Relaxed structures: CeOCl

One point defect at a time was put into CeOCl: O vacancy; Cl vacancy; Li interstitial. The perfect cell has 24 atoms. Its lattice was held, and the atoms relaxed.

A neutral O vacancy in CeOCl (P4/nmm), 24-atom cell, spin-polarized, relaxed in PBEsol (VASP):
{"group": "I-4m2", "cell": {"a": 7.945, "c": 13.639}, "sites": [["Ce", "8i", 0, 0.2514, 0.911], ["Ce", "8i", 0, 0.2538, 0.4078], ["Cl", "8i", 0, 0.2459, 0.6828], ["Cl", "8i", 0, 0.2485, 0.1835], ["O", "2a", 0, 0, 0], ["O", "4f", 0, 0.5, 0.5001], ["O", "8g", 0.2448, 0.2448, 0.5]]}

A neutral Li interstitial in CeOCl (P4/nmm), 24-atom cell, spin-polarized, relaxed in PBEsol (VASP):
{"group": "I-4m2", "cell": {"a": 7.945, "c": 13.639}, "sites": [["Ce", "8i", 0, 0.2458, 0.0878], ["Ce", "8i", 0, 0.253, 0.5885], ["Cl", "8i", 0, 0.2447, 0.3147], ["Cl", "8i", 0, 0.2506, 0.8155], ["Li", "2c", 0, 0.5, 0.25], ["O", "2a", 0, 0, 0], ["O", "2b", 0, 0, 0.5], ["O", "4f", 0, 0.5, 0.0034], ["O", "8g", 0.249, 0.249, 0]]}
